Relaxed structures: W3Ge2Si4

Shear strain was applied to W3Ge2Si4 between [001] and [010]. The strain is the decrease of the right angle between them, in hundredths of a radian. Indices refer to the conventional cell of the ordered crystal (C2/m). On the tetragonal axes of the simpler crystal in which Si and Ge aren't told apart, [001] is of the type <111> and [010] is of the type <110>. Only the atoms relaxed in the strained cells.

W3Ge2Si4 (C2/m), +1.5% shear strain between [001] and [010], relaxed in PBEsol:
{"group": "P-1", "cell": {"a": 4.579, "b": 4.579, "c": 6.475, "alpha": 99.85, "beta": 110.54, "gamma": 90.86}, "sites": [["Ge", "2i", 0.0577, 0.7803, 0.1164], ["Si", "2i", 0.2814, 0.8902, 0.5619], ["Si", "2i", 0.3875, 0.452, 0.7748], ["W", "1d", 0.5, 0, 0], ["W", "2i", 0.1703, 0.3342, 0.3411]]}

W3Ge2Si4 (C2/m), +3% shear strain between [001] and [010], relaxed in PBEsol:
{"group": "P-1", "cell": {"a": 4.579, "b": 4.579, "c": 6.469, "alpha": 99.55, "beta": 110.4, "gamma": 91.72}, "sites": [["Ge", "2i", 0.0572, 0.7804, 0.1165], ["Si", "2i", 0.2818, 0.8902, 0.5619], ["Si", "2i", 0.3876, 0.452, 0.7748], ["W", "1d", 0.5, 0, 0], ["W", "2i", 0.1701, 0.3342, 0.3412]]}

W3Ge2Si4 (C2/m), +4.5% shear strain between [001] and [010], relaxed in PBEsol:
{"group": "P-1", "cell": {"a": 4.58, "b": 4.58, "c": 6.464, "alpha": 99.26, "beta": 110.26, "gamma": 92.58}, "sites": [["Ge", "2i", 0.0567, 0.7804, 0.1165], ["Si", "2i", 0.2822, 0.8903, 0.5619], ["Si", "2i", 0.3877, 0.452, 0.7749], ["W", "1d", 0.5, 0, 0], ["W", "2i", 0.1699, 0.3343, 0.3412]]}
